Relaxed structures: Ti2Sn

In Ti2Sn, one Sn atom in 12 was replaced by Al, Sb or Bi. All runs used one cell of 36 atoms, in which the atoms and the lattice relaxed.

Al substituting for Sn in Ti2Sn (P63/mmc), 1 in 12, relaxed in r2SCAN:
{"group": "P-62m", "cell": {"a": 8.165, "c": 11.229}, "sites": [["Al", "1b", 0, 0, 0.5], ["Sn", "1a", 0, 0, 0], ["Sn", "2c", "1/3", "2/3", 0], ["Sn", "2d", "1/3", "2/3", 0.5], ["Sn", "6i", 0, 0.3332, 0.2505], ["Ti", "2e", 0, 0, 0.2567], ["Ti", "3f", 0, 0.3334, 0], ["Ti", "3g", 0, 0.3251, 0.5], ["Ti", "4h", "1/3", "2/3", 0.2494], ["Ti", "6i", 0, 0.6677, 0.1251], ["Ti", "6i", 0, 0.6695, 0.376]]}

Al substituting for Sn in Ti2Sn (P63/mmc), 1 in 12, relaxed in PBEsol:
{"group": "P-62m", "cell": {"a": 8.105, "c": 11.112}, "sites": [["Al", "1a", 0, 0, 0], ["Sn", "1b", 0, 0, 0.5], ["Sn", "2c", "1/3", "2/3", 0], ["Sn", "2d", "1/3", "2/3", 0.5], ["Sn", "6i", 0, 0.3331, 0.2496], ["Ti", "2e", 0, 0, 0.2431], ["Ti", "3f", 0, 0.3249, 0], ["Ti", "3g", 0, 0.3334, 0.5], ["Ti", "4h", "1/3", "2/3", 0.2506], ["Ti", "6i", 0, 0.6676, 0.3749], ["Ti", "6i", 0, 0.669, 0.1241]]}

Al substituting for Sn in Ti2Sn (P63/mmc), 1 in 12, relaxed in HSE06:
{"group": "P-62m", "cell": {"a": 8.124, "c": 11.208}, "sites": [["Al", "1a", 0, 0, 0], ["Sn", "1b", 0, 0, 0.5], ["Sn", "2c", "1/3", "2/3", 0], ["Sn", "2d", "1/3", "2/3", 0.5], ["Sn", "6i", 0, 0.3334, 0.2494], ["Ti", "2e", 0, 0, 0.2442], ["Ti", "3f", 0, 0.3256, 0], ["Ti", "3g", 0, 0.3332, 0.5], ["Ti", "4h", "1/3", "2/3", 0.2506], ["Ti", "6i", 0, 0.6678, 0.3748], ["Ti", "6i", 0, 0.6698, 0.1241]]}

Sb substituting for Sn in Ti2Sn (P63/mmc), 1 in 12, relaxed in r2SCAN:
{"group": "P-62m", "cell": {"a": 8.195, "c": 11.226}, "sites": [["Sb", "1b", 0, 0, 0.5], ["Sn", "1a", 0, 0, 0], ["Sn", "2c", "1/3", "2/3", 0], ["Sn", "2d", "1/3", "2/3", 0.5], ["Sn", "6i", 0, 0.3341, 0.2497], ["Ti", "2e", 0, 0, 0.2516], ["Ti", "3f", 0, 0.3333, 0], ["Ti", "3g", 0, 0.3331, 0.5], ["Ti", "4h", "1/3", "2/3", 0.2503], ["Ti", "6i", 0, 0.6671, 0.1255], ["Ti", "6i", 0, 0.6674, 0.3754]]}

Sb substituting for Sn in Ti2Sn (P63/mmc), 1 in 12, relaxed in PBEsol:
{"group": "P-62m", "cell": {"a": 8.129, "c": 11.124}, "sites": [["Sb", "1b", 0, 0, 0.5], ["Sn", "1a", 0, 0, 0], ["Sn", "2c", "1/3", "2/3", 0], ["Sn", "2d", "1/3", "2/3", 0.5], ["Sn", "6i", 0, 0.3341, 0.2497], ["Ti", "2e", 0, 0, 0.2516], ["Ti", "3f", 0, 0.3333, 0], ["Ti", "3g", 0, 0.3331, 0.5], ["Ti", "4h", "1/3", "2/3", 0.2502], ["Ti", "6i", 0, 0.667, 0.1254], ["Ti", "6i", 0, 0.6674, 0.3754]]}

Sb substituting for Sn in Ti2Sn (P63/mmc), 1 in 12, relaxed in HSE06:
{"group": "P-62m", "cell": {"a": 8.16, "c": 11.183}, "sites": [["Sb", "1b", 0, 0, 0.5], ["Sn", "1a", 0, 0, 0], ["Sn", "2c", "1/3", "2/3", 0], ["Sn", "2d", "1/3", "2/3", 0.5], ["Sn", "6i", 0, 0.3342, 0.2497], ["Ti", "2e", 0, 0, 0.2521], ["Ti", "3f", 0, 0.3332, 0], ["Ti", "3g", 0, 0.3326, 0.5], ["Ti", "4h", "1/3", "2/3", 0.2505], ["Ti", "6i", 0, 0.6673, 0.126], ["Ti", "6i", 0, 0.6676, 0.3759]]}

Bi substituting for Sn in Ti2Sn (P63/mmc), 1 in 12, relaxed in r2SCAN:
{"group": "P-62m", "cell": {"a": 8.211, "c": 11.244}, "sites": [["Bi", "1b", 0, 0, 0.5], ["Sn", "1a", 0, 0, 0], ["Sn", "2c", "1/3", "2/3", 0], ["Sn", "2d", "1/3", "2/3", 0.5], ["Sn", "6i", 0, 0.3335, 0.2497], ["Ti", "2e", 0, 0, 0.2474], ["Ti", "3f", 0, 0.3334, 0], ["Ti", "3g", 0, 0.3377, 0.5], ["Ti", "4h", "1/3", "2/3", 0.2504], ["Ti", "6i", 0, 0.6644, 0.3742], ["Ti", "6i", 0, 0.6661, 0.125]]}

Bi substituting for Sn in Ti2Sn (P63/mmc), 1 in 12, relaxed in PBEsol:
{"group": "P-62m", "cell": {"a": 8.145, "c": 11.142}, "sites": [["Bi", "1a", 0, 0, 0], ["Sn", "1b", 0, 0, 0.5], ["Sn", "2c", "1/3", "2/3", 0], ["Sn", "2d", "1/3", "2/3", 0.5], ["Sn", "6i", 0, 0.6666, 0.2503], ["Ti", "2e", 0, 0, 0.2527], ["Ti", "3f", 0, 0.662, 0], ["Ti", "3g", 0, 0.6666, 0.5], ["Ti", "4h", "1/3", "2/3", 0.2497], ["Ti", "6i", 0, 0.334, 0.3751], ["Ti", "6i", 0, 0.3355, 0.1258]]}

Bi substituting for Sn in Ti2Sn (P63/mmc), 1 in 12, relaxed in r2SCAN+SOC:
{"group": "P-62m", "cell": {"a": 8.21, "c": 11.242}, "sites": [["Bi", "1b", 0, 0, 0.5], ["Sn", "1a", 0, 0, 0], ["Sn", "2c", "1/3", "2/3", 0], ["Sn", "2d", "1/3", "2/3", 0.5], ["Sn", "6i", 0, 0.6666, 0.2497], ["Ti", "2e", 0, 0, 0.2476], ["Ti", "3f", 0, 0.6666, 0], ["Ti", "3g", 0, 0.6626, 0.5], ["Ti", "4h", "1/3", "2/3", 0.2503], ["Ti", "6i", 0, 0.334, 0.125], ["Ti", "6i", 0, 0.3356, 0.3742]]}

Bi substituting for Sn in Ti2Sn (P63/mmc), 1 in 12, relaxed in HSE06:
{"group": "P-62m", "cell": {"a": 8.175, "c": 11.201}, "sites": [["Bi", "1b", 0, 0, 0.5], ["Sn", "1a", 0, 0, 0], ["Sn", "2c", "1/3", "2/3", 0], ["Sn", "2d", "1/3", "2/3", 0.5], ["Sn", "6i", 0, 0.3334, 0.2497], ["Ti", "2e", 0, 0, 0.2481], ["Ti", "3f", 0, 0.3334, 0], ["Ti", "3g", 0, 0.3369, 0.5], ["Ti", "4h", "1/3", "2/3", 0.2504], ["Ti", "6i", 0, 0.6644, 0.3745], ["Ti", "6i", 0, 0.6661, 0.1253]]}
